Relaxed structures: Fe3Co3Pt2

In Fe3Co3Pt2, every Pt atom was replaced by Mn, Ni or Pd. Each began in the structure of Fe3Co3Pt2, and the atoms and the lattice relaxed within its symmetry.

Fe3Co3Pt2 (Pmmm), spin-polarized, relaxed in optB88-vdW (SIESTA):
{"group": "Pmmm", "cell": {"a": 3.639, "b": 3.71, "c": 7.508}, "sites": [["Co", "1b", 0.5, 0, 0], ["Co", "1e", 0, 0.5, 0], ["Co", "1g", 0, 0.5, 0.5], ["Fe", "1d", 0.5, 0, 0.5], ["Fe", "2t", 0.5, 0.5, 0.239], ["Pt", "2q", 0, 0, 0.2477]]}

Fe3Co3Ni2 (Pmmm), spin-polarized, relaxed in optB88-vdW (SIESTA):
{"group": "Pmmm", "cell": {"a": 3.447, "b": 3.564, "c": 7.27}, "sites": [["Co", "1b", 0.5, 0, 0], ["Co", "1e", 0, 0.5, 0], ["Co", "1g", 0, 0.5, 0.5], ["Fe", "1d", 0.5, 0, 0.5], ["Fe", "2t", 0.5, 0.5, 0.2426], ["Ni", "2q", 0, 0, 0.2471]]}

Fe3Co3Mn2 (Pmmm), held on the lattice of Fe3Co3Pt2, spin-polarized, relaxed in PBEsol (Quantum ESPRESSO):
{"group": "Pmmm", "cell": {"a": 3.611, "b": 3.645, "c": 7.342}, "sites": [["Co", "1b", 0.5, 0, 0], ["Co", "1e", 0, 0.5, 0], ["Co", "1g", 0, 0.5, 0.5], ["Fe", "1d", 0.5, 0, 0.5], ["Fe", "2t", 0.5, 0.5, 0.2423], ["Mn", "2q", 0, 0, 0.2319]]}

Fe3Co3Mn2 (Pmmm), held on the lattice of Fe3Co3Pt2, spin-polarized, relaxed in optB88-vdW (SIESTA):
{"group": "Pmmm", "cell": {"a": 3.639, "b": 3.709, "c": 7.509}, "sites": [["Co", "1b", 0.5, 0, 0], ["Co", "1e", 0, 0.5, 0], ["Co", "1g", 0, 0.5, 0.5], ["Fe", "1d", 0.5, 0, 0.5], ["Fe", "2t", 0.5, 0.5, 0.2455], ["Mn", "2q", 0, 0, 0.2253]]}
